Relaxed structures from a DFT study of interstitial H in InP (F-43m)

They can include metastable forms and reference structures, such as a clean host or a free molecule. Learned potentials proposed many of the starting structures, and made any amorphous part.

A periodic cell (HIn64P64, charge +1), relaxed in r2SCAN+rVV10:
129
Lattice="-11.7714 0 11.7714 0 11.7714 11.7714 -11.7714 11.7714 0" pbc="T T T"
In -0.003 0.001 0.005
In -2.947 2.946 0.002
In -2.944 0.003 2.942
In -5.884 2.942 2.939
In -0.004 2.946 2.945
In -8.819 5.884 2.936
In -2.947 5.878 2.938
In -8.841 11.779 2.946
P -4.415 4.413 4.412
P -7.342 7.352 4.407
P -10.3 10.298 4.411
P -13.243 13.243 4.412
In -8.819 2.943 5.888
In -2.943 2.943 5.88
In -5.881 5.882 5.887
In -8.825 8.825 5.867
In -2.927 8.82 5.938
In -11.771 11.775 5.878
In -5.929 11.779 5.924
In -11.773 17.657 5.894
P -10.285 7.348 7.339
P -13.241 10.298 7.347
P -10.302 13.247 7.349
P -7.351 4.412 7.361
P -4.421 7.35 7.373
P -7.362 10.281 7.359
P -16.188 13.244 7.35
P -13.252 16.189 7.353
In -11.768 2.945 8.844
In -8.825 5.886 8.826
In -11.762 8.823 8.794
In -5.887 8.83 8.842
In -20.591 11.77 8.84
In -14.714 11.771 8.806
In -8.81 11.786 8.801
In -2.951 11.782 8.846
In -17.652 14.712 8.828
In -11.77 14.727 8.813
In -14.712 17.653 8.839
In -11.764 20.594 8.847
P -13.22 7.314 10.245
P -10.257 10.282 10.247
P -10.293 4.418 10.305
P -7.359 7.354 10.304
P -16.194 10.306 10.28
P -4.418 10.302 10.306
P -19.118 13.244 10.309
P -7.354 13.241 10.293
P -13.252 13.251 10.282
P -16.186 16.178 10.308
P -10.301 16.184 10.295
P -13.246 19.127 10.307
In -14.759 8.733 11.651
In -11.681 11.816 11.656
In -8.832 2.94 11.772
In -11.772 5.879 11.775
In -5.882 5.892 11.771
In -8.821 8.832 11.774
In -2.943 8.833 11.776
In -17.674 11.746 11.772
In -5.887 11.777 11.773
In -14.689 14.735 11.772
In -8.819 14.722 11.759
In -5.893 17.647 11.758
In -11.761 17.665 11.765
In -8.835 20.591 11.765
P -13.07 10.12 12.998
P -13.245 4.415 13.243
P -16.184 7.349 13.23
P -10.322 7.38 13.242
P -19.147 10.3 13.244
P -7.358 10.303 13.243
P -22.075 13.247 13.244
P -10.293 13.241 13.232
P -4.414 13.244 13.242
P -16.227 13.284 13.227
P -19.158 16.215 13.233
P -13.242 16.204 13.246
P -7.353 16.181 13.238
P -16.19 19.133 13.244
P -10.296 19.125 13.247
P -13.244 22.073 13.244
H -13.998 11.037 13.562
In -8.851 5.91 14.717
In -17.676 8.819 14.678
In -5.888 8.834 14.716
In -8.819 11.778 14.71
In -11.753 14.742 14.68
In -17.712 14.771 14.719
In -14.72 17.672 14.718
In -11.772 20.602 14.709
In -11.752 8.81 14.79
In -15.035 12.107 15.085
P -13.266 7.355 16.201
P -16.227 10.256 16.235
P -10.296 10.322 16.201
P -19.134 13.247 16.186
P -7.355 13.244 16.184
P -13.187 13.293 16.241
P -22.081 16.196 16.182
P -16.189 16.191 16.186
P -10.288 16.178 16.18
P -19.137 19.137 16.183
P -13.24 19.13 16.184
P -16.185 22.072 16.183
In -11.762 17.659 17.64
In -11.755 11.757 17.712
In -5.885 11.771 17.652
In -20.61 14.727 17.654
In -14.717 14.765 17.699
In -17.668 17.666 17.654
In -20.6 20.6 17.666
In -14.716 20.601 17.65
P -16.183 13.244 19.124
P -10.288 13.252 19.145
P -19.13 16.186 19.123
P -13.217 16.194 19.133
P -22.075 19.13 19.13
P -16.189 19.13 19.12
P -19.132 22.078 19.125
P -13.243 10.302 19.16
In -17.66 14.719 20.596
In -14.726 17.641 20.573
In -20.601 17.656 20.594
In -17.671 20.596 20.584
P -13.243 13.247 22.078
P -16.182 16.183 22.063
P -19.13 19.126 22.066
P -22.069 22.075 22.078

A periodic cell (HIn27P27, charge +1), relaxed in r2SCAN+rVV10:
55
Lattice="-8.8286 0 8.8286 0 8.8286 8.8286 -8.8286 8.8286 0" pbc="T T T"
In -2.909 2.891 0.057
In -6.169 6.262 0.326
In -2.953 0.024 2.945
In -5.872 2.983 2.967
In -8.884 5.921 2.992
In -2.913 5.872 2.978
P -4.408 4.437 4.436
P -7.353 7.369 4.415
P -10.304 10.306 4.414
In -5.918 11.644 5.737
In -5.878 0.084 5.87
In -8.839 2.988 5.892
In -2.932 2.963 5.885
In -5.891 5.91 5.896
In -0.006 5.866 5.871
In -11.792 5.989 5.854
In -8.841 8.835 5.88
P -7.351 10.295 7.341
P -7.361 4.435 7.362
P -10.311 7.372 7.366
P -4.409 7.367 7.355
P -13.237 10.337 7.364
P -10.302 13.262 7.36
In -8.86 0.046 8.829
In -5.892 2.975 8.831
In -8.834 5.904 8.827
In -2.945 5.91 8.829
In -5.884 8.836 8.818
In -11.741 8.903 8.809
In -8.811 11.803 8.79
P -10.297 4.418 10.298
P -13.157 7.403 10.331
P -7.36 7.37 10.29
P -16.177 10.301 10.293
P -10.26 10.338 10.29
P -4.441 10.309 10.314
P -13.241 13.261 10.296
P -7.393 13.264 10.345
P -10.308 16.208 10.301
In -11.755 11.802 11.742
In -8.834 2.939 11.761
In -5.894 5.899 11.752
In -14.714 8.844 11.772
In -8.813 8.855 11.76
P -10.267 7.368 13.235
P -13.184 10.255 13.182
P -7.376 10.348 13.239
P -16.181 13.237 13.222
P -13.287 16.224 13.23
P -10.342 13.268 13.271
In -11.755 8.813 14.712
P -13.114 13.011 15.983
P -16.205 16.247 16.144
P -10.303 10.31 16.167
H -14.167 13.586 16.761

A periodic cell (HIn64P64, charge +1), relaxed in r2SCAN+rVV10:
129
Lattice="-11.7714 0 11.7714 0 11.7714 11.7714 -11.7714 11.7714 0" pbc="T T T"
In -2.923 2.946 0.031
In -5.937 5.894 0.049
In -11.775 11.761 0.013
In -2.944 0.011 2.943
In -11.777 8.841 2.937
In -5.897 8.824 2.949
In -8.831 11.764 2.942
In -5.888 2.948 2.951
In -8.847 5.891 2.955
In -2.949 5.891 2.96
In -11.761 14.708 2.956
P -4.419 4.415 4.421
P -7.366 7.35 4.42
P -10.306 10.298 4.417
P -13.246 13.247 4.418
In -11.755 5.957 5.839
In -5.891 0.016 5.885
In -8.828 2.948 5.889
In -2.945 2.947 5.891
In -5.89 5.887 5.891
In -8.829 8.833 5.883
In -2.944 8.822 5.886
In -14.704 8.877 5.877
In -11.764 11.786 5.881
In -5.897 11.754 5.878
In -8.831 14.706 5.878
In -11.771 17.652 5.889
P -7.361 4.413 7.36
P -10.302 7.362 7.369
P -4.414 7.353 7.358
P -13.245 10.324 7.361
P -7.359 10.293 7.359
P -16.191 13.247 7.36
P -10.295 13.245 7.362
P -13.243 16.185 7.359
In -5.89 2.944 8.832
In -8.825 5.882 8.83
In -2.944 5.884 8.828
In -5.885 8.823 8.825
In -17.706 8.871 8.832
In -11.751 8.877 8.808
In -14.723 11.787 8.836
In -8.814 11.782 8.825
In -2.945 11.753 8.822
In -11.771 14.718 8.827
In -8.839 17.662 8.833
In -11.772 20.594 8.83
In -11.715 2.855 8.885
In -15.027 6.258 9.17
P -10.296 4.407 10.303
P -7.358 7.353 10.297
P -16.184 10.292 10.3
P -10.284 10.311 10.303
P -4.417 10.294 10.297
P -19.13 13.235 10.297
P -13.24 13.245 10.301
P -7.337 13.251 10.293
P -16.187 16.182 10.299
P -10.3 16.185 10.301
P -13.244 19.124 10.298
P -13.178 7.407 10.354
In -11.749 5.854 11.81
In -5.887 5.881 11.765
In -8.817 8.831 11.769
In -2.944 8.824 11.765
In -14.715 8.866 11.815
In -17.664 11.766 11.771
In -11.764 11.782 11.765
In -5.878 11.773 11.767
In -20.595 14.7 11.778
In -14.718 14.712 11.767
In -8.823 14.715 11.758
In -11.774 17.658 11.768
In -8.841 20.602 11.779
P -16.186 7.356 13.247
P -10.283 7.354 13.243
P -19.131 10.293 13.243
P -13.213 10.296 13.244
P -7.349 10.303 13.239
P -22.075 13.236 13.246
P -16.185 13.231 13.234
P -10.285 13.242 13.233
P -4.42 13.251 13.244
P -19.127 16.178 13.236
P -13.245 16.182 13.236
P -16.19 19.127 13.235
P -10.312 19.127 13.248
P -13.258 22.071 13.244
P -13.241 4.416 13.269
P -7.381 16.179 13.264
In -11.761 8.815 14.72
In -5.88 8.831 14.707
In -14.727 11.733 14.681
In -8.823 11.771 14.71
In -17.666 14.699 14.699
In -11.765 14.714 14.69
In -20.588 17.65 14.716
In -14.722 17.651 14.694
P -13.21 13.17 16.117
P -13.238 7.355 16.19
P -16.187 10.288 16.183
P -10.283 10.284 16.178
P -19.129 13.235 16.183
P -7.365 13.248 16.184
P -22.065 16.188 16.188
P -16.184 16.172 16.17
P -10.316 16.182 16.192
P -19.11 19.121 16.183
P -13.275 19.146 16.172
P -16.197 22.086 16.182
In -14.749 14.578 17.524
In -17.671 17.62 17.646
In -11.762 11.739 17.652
In -20.595 20.582 17.652
P -13.082 15.944 18.924
P -13.242 10.29 19.127
P -16.186 13.227 19.121
P -10.284 13.214 19.116
P -19.143 16.187 19.128
P -22.071 19.126 19.127
P -16.231 19.175 19.088
P -19.144 22.081 19.111
H -14.106 16.546 19.71
In -17.663 14.717 20.567
In -20.599 23.532 20.608
P -13.263 13.227 22.086
P -16.221 16.17 22.114
P -19.135 19.131 22.075
P -22.079 22.068 22.074

A periodic cell (HIn27P27, charge -1), relaxed in r2SCAN+rVV10:
55
Lattice="-8.8286 0 8.8286 0 8.8286 8.8286 -8.8286 8.8286 0" pbc="T T T"
In -5.921 5.957 0.071
In -8.762 8.801 0.068
H -7.256 7.409 1.581
In -6.115 8.599 2.721
In -8.752 5.964 2.905
In -2.944 0.024 2.967
In -5.868 2.947 2.961
P -4.401 4.434 4.429
P -10.286 10.317 4.439
P -7.386 7.344 4.536
In -5.864 0.024 5.889
In -5.873 5.895 5.926
In -8.83 8.855 5.941
In -11.756 11.803 5.905
P -7.355 4.408 7.361
P -10.294 7.355 7.368
P -4.395 7.373 7.37
P -13.22 10.317 7.376
P -7.34 10.323 7.378
P -10.278 13.266 7.383
In -5.864 2.987 8.837
In -8.821 5.887 8.838
In -5.878 8.839 8.84
In -11.721 8.855 8.834
In -8.808 11.79 8.852
In -11.76 14.744 8.852
P -10.299 4.41 10.305
P -13.132 7.344 10.275
P -7.35 7.358 10.31
P -10.281 10.322 10.32
P -4.4 10.31 10.312
P -16.201 10.408 10.29
P -7.334 13.217 10.324
P -13.219 13.258 10.316
P -10.324 16.209 10.329
In -8.826 2.989 11.797
In -11.735 5.897 11.786
In -8.818 8.84 11.783
In -11.807 11.742 11.821
In -14.704 14.726 11.784
P -13.354 10.199 13.132
P -10.294 13.252 13.218
P -10.289 7.373 13.265
P -7.346 10.311 13.259
P -16.173 13.258 13.269
P -13.229 16.194 13.26
In -11.809 8.89 14.678
In -14.667 11.741 14.679
In -8.86 11.782 14.718
In -17.637 14.744 14.73
In -11.764 14.691 14.722
P -10.288 10.273 16.2
P -13.266 13.249 16.19
P -16.158 16.208 16.166
In -11.768 11.78 17.629

A periodic cell (HIn27P27, charge -1), relaxed in r2SCAN+rVV10:
55
Lattice="-8.8286 0 8.8286 0 8.8286 8.8286 -8.8286 8.8286 0" pbc="T T T"
In -0.022 0.033 0.019
In -2.942 2.93 0.013
In -0.013 2.941 2.942
In -2.991 5.915 2.941
In -5.867 8.785 2.941
P -4.437 4.389 4.423
P -7.379 7.331 4.426
P -10.308 10.292 4.426
In -5.885 0.034 5.882
In -2.961 2.941 5.899
In -11.746 5.886 5.877
In -5.913 5.859 5.899
In -8.842 8.811 5.895
In -2.973 8.807 5.861
In -6.025 11.895 6.021
In -8.716 14.602 6.019
H -7.276 13.294 7.313
P -7.381 4.381 7.374
P -4.436 7.329 7.371
P -10.315 7.351 7.375
P -13.241 10.284 7.377
P -7.407 10.257 7.399
P -10.34 13.2 7.398
In -6.116 14.502 8.632
In -8.85 5.868 8.841
In -5.904 8.811 8.834
In -14.727 11.754 8.846
In -11.786 14.698 8.836
In -11.856 8.746 8.878
In -8.883 11.723 8.871
P -13.383 7.224 10.232
P -10.324 4.406 10.321
P -7.38 7.349 10.309
P -10.369 10.223 10.34
P -16.195 10.285 10.327
P -4.433 10.287 10.306
P -13.243 13.221 10.312
P -10.31 16.173 10.306
P -7.429 13.18 10.366
In -5.879 5.893 11.748
In -8.888 8.767 11.821
In -2.951 8.825 11.776
In -11.835 11.709 11.819
In -5.913 11.756 11.787
In -8.857 14.694 11.792
P -7.389 10.274 13.238
P -16.185 13.245 13.173
P -10.324 13.209 13.24
P -10.296 7.263 13.321
P -13.334 10.296 13.308
P -13.248 16.179 13.251
In -8.856 11.748 14.723
P -10.333 10.277 16.191
P -13.151 13.227 16.172
P -16.207 16.297 16.185

A periodic cell (HIn27P27, charge +1), relaxed in HSE06:
55
Lattice="-8.8286 0 8.8286 0 8.8286 8.8286 -8.8286 8.8286 0" pbc="T T T"
In -0.019 2.95 2.955
P -4.397 4.383 4.377
P -7.416 7.396 4.364
P -10.321 10.297 4.411
In -5.549 6.254 5.544
In -8.854 8.856 5.903
In -11.761 11.775 5.904
H -6.895 4.989 6.613
P -10.33 7.358 7.337
P -13.253 10.292 7.337
P -4.391 7.391 7.414
P -7.373 10.311 7.351
P -10.297 13.244 7.355
P -7.606 4.189 7.538
In -11.791 8.83 8.82
In -5.937 8.857 8.841
In -8.85 11.765 8.829
In -2.997 11.77 8.833
In -11.754 14.688 8.842
In -8.846 17.635 8.828
In -8.926 5.933 8.88
In -14.671 11.722 8.867
P -10.334 4.389 10.305
P -7.377 7.349 10.298
P -13.263 7.357 10.292
P -16.227 10.305 10.288
P -10.321 10.291 10.295
P -4.447 10.294 10.316
P -13.258 13.246 10.304
P -7.375 13.242 10.281
P -10.32 16.184 10.314
In -11.765 5.892 11.735
In -14.735 8.867 11.724
In -8.856 14.681 11.749
In -5.91 5.888 11.773
In -8.855 8.823 11.763
In -2.971 8.829 11.779
In -11.796 11.759 11.762
In -5.942 11.772 11.757
P -10.323 7.351 13.24
P -13.267 10.29 13.239
P -7.384 10.287 13.239
P -16.203 13.242 13.24
P -10.337 13.238 13.235
P -13.269 16.182 13.241
In -8.838 5.894 14.705
In -11.772 8.848 14.707
In -5.911 8.826 14.709
In -8.956 11.675 14.662
In -14.73 11.779 14.704
In -11.807 14.712 14.708
P -10.352 10.267 16.221
P -13.266 13.239 16.182
P -16.203 16.183 16.182
In -14.73 14.721 17.645

A periodic cell (HIn27P27, net moment 1 μB), relaxed in HSE06:
55
Lattice="-8.8286 0 8.8286 0 8.8286 8.8286 -8.8286 8.8286 0" pbc="T T T"
In -2.961 2.968 0.017
In -5.905 5.905 0.018
In -2.925 5.857 2.947
In -2.976 0.025 2.975
In -5.9 2.958 2.957
In -8.843 5.898 2.952
In -5.838 8.778 3.032
P -4.417 4.414 4.427
P -7.391 7.367 4.445
P -10.305 10.311 4.416
In -5.917 0.019 5.921
In -8.843 2.956 5.887
In -11.793 5.906 5.904
In -5.889 5.906 5.882
In -2.95 8.826 5.886
In -8.863 8.853 5.911
In -11.772 11.765 5.887
In -5.905 11.797 5.902
In -8.833 14.691 5.873
P -7.391 4.458 7.346
P -10.327 7.375 7.38
P -4.427 7.369 7.367
P -13.251 10.318 7.366
P -7.372 10.313 7.37
P -10.315 13.246 7.361
In -5.836 3.077 8.776
In -8.857 5.913 8.847
In -2.947 5.907 8.831
In -5.901 8.849 8.839
In -0.099 8.78 8.778
In -8.846 11.787 8.839
In -11.806 8.844 8.856
H -15.031 9.253 9.121
P -15.911 10.035 10.02
P -10.28 4.393 10.31
P -13.229 7.328 10.332
P -7.371 7.373 10.31
P -10.314 10.309 10.312
P -4.429 10.313 10.312
P -7.374 13.25 10.315
P -13.237 13.289 10.334
P -10.337 16.195 10.334
In -17.607 11.7 11.729
In -5.908 5.919 11.799
In -8.845 8.84 11.784
In -11.779 11.784 11.781
P -10.305 7.347 13.249
P -16.195 13.23 13.228
P -13.244 10.321 13.272
P -7.371 10.308 13.255
P -10.32 13.261 13.259
P -13.268 16.206 13.273
P -10.333 10.321 16.181
P -13.26 13.255 16.202
P -16.217 16.161 16.179

A periodic cell (HIn27P27, charge -1), relaxed in HSE06:
55
Lattice="-8.8286 0 8.8286 0 8.8286 8.8286 -8.8286 8.8286 0" pbc="T T T"
In -0.018 0.035 0.016
In -2.964 2.973 0.028
In -5.918 5.917 0.043
In -2.946 0.075 2.949
In -8.825 5.915 2.948
In -5.904 2.955 2.957
In -0.038 2.97 2.963
In -2.956 5.905 2.957
In -5.901 8.851 2.96
P -4.429 4.426 4.431
P -7.373 7.382 4.435
P -10.296 10.311 4.451
In -5.917 0.074 5.918
In -8.836 2.974 5.896
In -2.957 2.957 5.906
In -5.903 5.906 5.904
In -0.049 5.915 5.917
In -2.964 8.852 5.895
In -8.87 8.811 5.952
P -10.384 7.268 7.298
P -7.382 4.442 7.382
P -4.435 7.385 7.375
P -13.241 10.31 7.395
P -7.348 10.293 7.36
P -10.306 13.241 7.385
In -5.899 2.97 8.828
In -2.946 5.914 8.817
In -11.739 8.805 8.811
In -8.835 11.737 8.838
In -8.831 5.972 8.855
In -5.952 8.801 8.884
P -13.213 13.235 10.244
P -10.306 4.445 10.305
P -13.253 7.382 10.316
P -16.201 10.331 10.32
P -10.308 10.281 10.323
P -4.444 10.312 10.296
P -7.383 13.245 10.311
P -10.318 16.213 10.316
P -7.262 7.244 10.419
In -8.795 8.792 11.738
In -11.799 11.808 11.793
In -14.509 14.536 12.009
P -7.394 10.313 13.245
P -10.264 13.243 13.221
P -10.314 7.385 13.252
P -13.255 10.304 13.252
P -16.283 13.24 13.301
H -13.286 13.375 13.255
P -13.251 16.349 13.269
In -11.963 14.588 14.559
In -14.696 11.838 14.692
P -10.321 10.33 16.198
P -16.205 16.211 16.203
P -13.294 13.25 16.267

A periodic cell (HIn27P27, charge +1), relaxed in DD-RSH-CAM:
55
Lattice="-8.8286 0 8.8286 0 8.8286 8.8286 -8.8286 8.8286 0" pbc="T T T"
In -0.017 2.951 2.956
P -4.398 4.38 4.38
P -7.419 7.396 4.364
P -10.319 10.298 4.41
In -5.55 6.254 5.548
In -8.854 8.857 5.904
In -11.757 11.775 5.905
H -6.899 4.995 6.593
P -10.333 7.359 7.334
P -13.25 10.291 7.336
P -4.391 7.39 7.422
P -7.372 10.313 7.35
P -10.293 13.245 7.355
P -7.61 4.187 7.539
In -11.792 8.828 8.823
In -5.939 8.858 8.843
In -8.85 11.763 8.83
In -2.999 11.77 8.834
In -11.75 14.687 8.845
In -8.843 17.635 8.828
In -8.927 5.937 8.879
In -14.665 11.726 8.864
P -10.331 4.387 10.303
P -7.377 7.349 10.3
P -13.263 7.356 10.296
P -16.227 10.311 10.283
P -10.322 10.29 10.296
P -4.447 10.294 10.318
P -13.256 13.248 10.306
P -7.375 13.243 10.279
P -10.317 16.187 10.316
In -11.765 5.887 11.736
In -14.739 8.868 11.722
In -8.856 14.679 11.749
In -5.909 5.888 11.774
In -8.858 8.82 11.763
In -2.97 8.829 11.78
In -11.799 11.755 11.763
In -5.943 11.772 11.756
P -10.326 7.349 13.241
P -13.268 10.286 13.24
P -7.384 10.285 13.237
P -16.202 13.243 13.242
P -10.34 13.238 13.233
P -13.269 16.184 13.241
In -8.837 5.896 14.704
In -11.773 8.846 14.711
In -5.911 8.827 14.709
In -8.957 11.673 14.659
In -14.729 11.778 14.702
In -11.809 14.711 14.707
P -10.351 10.269 16.225
P -13.267 13.239 16.181
P -16.201 16.183 16.182
In -14.728 14.722 17.645

A periodic cell (HIn27P27, net moment 1 μB), relaxed in DD-RSH-CAM:
55
Lattice="-8.8286 0 8.8286 0 8.8286 8.8286 -8.8286 8.8286 0" pbc="T T T"
In -2.961 2.969 0.018
In -5.905 5.907 0.019
In -2.922 5.854 2.946
In -2.976 0.026 2.976
In -5.9 2.958 2.957
In -8.842 5.897 2.952
In -5.839 8.779 3.034
P -4.416 4.414 4.427
P -7.393 7.368 4.446
P -10.302 10.314 4.412
In -5.918 0.019 5.923
In -8.842 2.955 5.886
In -11.793 5.906 5.904
In -5.89 5.906 5.882
In -2.949 8.826 5.886
In -8.864 8.854 5.911
In -11.772 11.763 5.887
In -5.906 11.798 5.902
In -8.832 14.688 5.871
P -7.393 4.46 7.345
P -10.328 7.376 7.38
P -4.427 7.369 7.367
P -13.252 10.319 7.367
P -7.372 10.313 7.37
P -10.316 13.246 7.36
In -5.837 3.08 8.777
In -8.859 5.914 8.848
In -2.947 5.907 8.831
In -5.9 8.849 8.838
In -0.101 8.78 8.78
In -8.847 11.787 8.838
In -11.808 8.844 8.857
H -15.031 9.259 9.12
P -15.91 10.035 10.019
P -10.274 4.388 10.312
P -13.229 7.327 10.335
P -7.371 7.374 10.31
P -10.314 10.308 10.312
P -4.429 10.314 10.312
P -13.236 13.29 10.336
P -7.374 13.25 10.314
P -10.338 16.196 10.336
In -17.598 11.69 11.721
In -5.908 5.92 11.8
In -8.845 8.84 11.784
In -11.778 11.783 11.781
P -10.305 7.347 13.249
P -16.197 13.226 13.223
P -13.244 10.322 13.273
P -7.37 10.307 13.255
P -10.319 13.261 13.259
P -13.269 16.207 13.275
P -10.334 10.323 16.181
P -13.26 13.256 16.203
P -16.22 16.161 16.179

A periodic cell (HIn27P27, charge -1), relaxed in DD-RSH-CAM:
55
Lattice="-8.8286 0 8.8286 0 8.8286 8.8286 -8.8286 8.8286 0" pbc="T T T"
In -0.018 0.035 0.016
In -2.963 2.973 0.029
In -5.919 5.918 0.045
In -2.944 0.077 2.948
In -8.823 5.917 2.948
In -5.904 2.954 2.956
In -0.039 2.969 2.962
In -2.955 5.905 2.956
In -5.901 8.851 2.96
P -4.429 4.426 4.431
P -7.373 7.384 4.437
P -10.294 10.311 4.452
In -5.918 0.076 5.919
In -8.835 2.974 5.897
In -2.957 2.955 5.906
In -5.903 5.906 5.904
In -0.051 5.917 5.918
In -2.964 8.852 5.895
In -8.871 8.81 5.955
P -10.39 7.261 7.292
P -7.384 4.445 7.383
P -4.437 7.387 7.375
P -13.24 10.31 7.397
P -7.344 10.296 7.356
P -10.305 13.24 7.386
In -5.9 2.97 8.827
In -2.946 5.916 8.815
In -11.735 8.803 8.809
In -8.834 11.734 8.838
In -8.831 5.977 8.856
In -5.955 8.799 8.885
P -13.213 13.236 10.242
P -10.304 4.447 10.303
P -13.251 7.384 10.315
P -16.201 10.332 10.32
P -10.311 10.282 10.325
P -4.446 10.312 10.294
P -7.384 13.244 10.311
P -10.318 16.213 10.316
P -7.255 7.236 10.425
In -8.793 8.79 11.735
In -11.8 11.811 11.794
In -14.506 14.534 12.013
P -7.396 10.313 13.243
P -10.262 13.245 13.221
P -10.313 7.387 13.25
P -13.255 10.303 13.251
P -16.286 13.242 13.3
H -13.283 13.364 13.258
P -13.251 16.354 13.269
In -11.967 14.585 14.555
In -14.693 11.842 14.689
P -10.321 10.33 16.198
P -16.205 16.211 16.203
P -13.294 13.252 16.271

A periodic cell (HIn27P27, atomic moments summing to 0.5 μB), relaxed in r2SCAN+rVV10:
55
Lattice="-8.8286 0 8.8286 0 8.8286 8.8286 -8.8286 8.8286 0" pbc="T T T"
In -2.93 2.93 0.013
In -5.873 5.875 0.015
In -8.808 8.797 0.032
In -5.874 2.932 2.951
In -8.808 5.855 2.978
In -11.754 8.811 2.96
In -8.814 11.741 2.977
P -4.36 4.378 4.406
P -7.321 7.352 4.412
P -10.279 10.262 4.442
In -5.747 5.933 5.837
In -11.755 5.86 5.902
In -14.691 8.808 5.902
In -8.804 8.794 5.91
In -11.741 11.745 5.903
In -5.873 11.756 5.898
In -8.812 14.705 5.894
H -8.432 5.587 6.247
P -7.618 4.681 7.076
P -10.322 7.364 7.378
P -4.363 7.362 7.392
P -13.262 10.319 7.358
P -7.345 10.283 7.373
P -10.281 13.228 7.366
In -5.966 3.007 8.76
In -11.801 8.848 8.824
In -5.873 8.823 8.841
In -8.821 11.757 8.842
In -8.879 5.934 8.917
In -11.74 14.695 8.855
P -10.287 4.379 10.335
P -13.237 7.353 10.31
P -7.335 7.354 10.33
P -16.185 10.31 10.294
P -10.309 10.288 10.304
P -4.396 10.28 10.319
P -13.268 13.242 10.278
P -7.345 13.223 10.313
P -10.276 16.156 10.333
In -11.806 11.766 11.746
In -11.752 5.882 11.768
In -14.719 8.84 11.757
In -8.831 8.824 11.773
In -14.694 14.703 11.792
P -13.238 10.282 13.247
P -7.333 10.259 13.242
P -10.327 13.199 13.226
P -10.286 7.342 13.25
P -16.171 13.226 13.258
P -13.222 16.165 13.261
In -11.752 8.826 14.716
In -8.879 11.67 14.665
P -10.289 10.257 16.22
P -13.233 13.221 16.205
P -16.172 16.168 16.199

A periodic cell (HIn27P27, atomic moments summing to 0.5 μB), relaxed in r2SCAN+rVV10:
55
Lattice="-8.8286 0 8.8286 0 8.8286 8.8286 -8.8286 8.8286 0" pbc="T T T"
In -2.922 2.933 0.024
In -5.889 5.887 0.007
In -8.809 5.891 2.945
In -5.936 8.738 2.895
In -5.869 2.937 2.956
In -2.92 5.866 2.959
In -11.758 8.815 2.957
In -8.811 11.747 2.961
P -4.4 4.399 4.431
P -7.346 7.322 4.449
P -10.292 10.28 4.436
In -8.801 2.927 5.913
In -11.759 5.884 5.902
In -5.867 5.859 5.918
In -0.028 5.902 5.884
In -14.706 8.815 5.903
In -8.816 8.82 5.901
In -11.758 11.763 5.904
In -5.935 11.822 5.984
P -7.336 4.388 7.389
P -10.281 7.341 7.379
P -4.413 7.369 7.352
P -13.229 10.283 7.371
P -7.344 10.264 7.397
P -10.292 13.237 7.371
In -8.811 5.87 8.848
In -2.947 5.899 8.815
In -11.759 8.821 8.841
In -0.038 8.827 8.8
In -8.808 11.769 8.831
In -5.869 8.799 8.867
In -14.695 11.744 8.862
P -10.279 4.394 10.321
P -13.219 7.322 10.304
P -7.333 7.318 10.331
P -16.215 10.26 10.28
P -10.245 10.264 10.296
P -4.4 10.285 10.318
P -13.207 13.238 10.297
P -7.343 13.231 10.312
P -10.296 16.172 10.303
In -11.633 11.821 11.725
In -8.794 8.802 11.792
In -14.688 14.679 11.799
H -14.318 11.481 12.142
P -13.503 10.573 12.967
P -10.316 7.374 13.244
P -7.337 10.287 13.257
P -16.206 13.247 13.267
P -10.249 13.253 13.277
P -13.231 16.17 13.261
In -11.852 8.89 14.641
P -10.33 10.3 16.161
P -13.221 13.245 16.223
P -16.196 16.175 16.191
